Monoclinic HfZr2TiC2N2 from first principles

This crystal was derived from HfZr2TiN4 (Cm; itself made from ZrN by substitution) by making a 2 + 2 superlattice of N and C (100) planes (on the ordered crystal's own axes).

How was it computed?
The geometry is from r2SCAN (VASP, 520 eV cutoff) under symmetry constraints. Values from PBEsol (Quantum ESPRESSO) and the machine-learned potential SevenNet-l3i5 follow a separate relaxation.

Computing times, on virtual CPUs of a shared Intel Xeon server
Method | k-points | One run
r2SCAN (VASP) | 11×6×3 | not given
PBEsol (Quantum ESPRESSO) | 11×6×3 | 2.3 min on 16 CPUs
rSCAN (VASP) | 11×6×3 | not given
SevenNet-l3i5 | n/a | under 1 s on 1 CPU
One run is the wall time to compute the 16-atom cell from scratch, at fixed geometry with those k-points, plus any analysis of its bands, orbitals and charges, which differs between methods.

The formation energy's elemental references include diamond-cubic C. The density of states is a broadened average over interpolated bands, and can be 20% or more from the value at the Fermi level itself.

What does the calculation predict?
Method | Formation energy (eV/atom) | Volume per atom (Å³) | Bulk modulus (GPa) | Density of states within 0.4 eV of E_F (states/eV per atom)
r2SCAN | −1.535 | 11.84 | n/a | 0.28
PBEsol | −1.442 | 11.56 | n/a | 0.29
SevenNet-l3i5 | −1.332 | 11.97 | 228 | n/a

It has no band gap in r2SCAN, and the states at the Fermi level are mainly Zr d and Ti d.

What is known of its stability?
At 0 K, SevenNet-l3i5 finds no imaginary vibration in a supercell of 32 atoms.

Where are the atoms?
The crystal is monoclinic (Pm). Its primitive cell in extended XYZ format, in Å:
16
Lattice="0 -3.2241 0 -5.5904 0 -0.0021 -1.8634 0 -10.5102" pbc="T T T"
C -5.524 0 -0.047
C -2.833 -1.612 -7.82
C -2.864 -1.612 -0.107
C -5.555 0 -7.795
N -6.46 -1.612 -5.189
N -1.864 0 -2.68
N -3.785 0 -5.233
N -4.657 -1.612 -2.683
Ti -4.655 -1.612 -6.637
Ti -3.734 0 -1.236
Zr -1.877 0 -6.56
Zr -0.921 -1.612 -1.322
Zr -3.735 0 -9.2
Zr -2.816 -1.612 -3.917
Hf -6.516 -1.612 -9.191
Hf -5.562 0 -3.973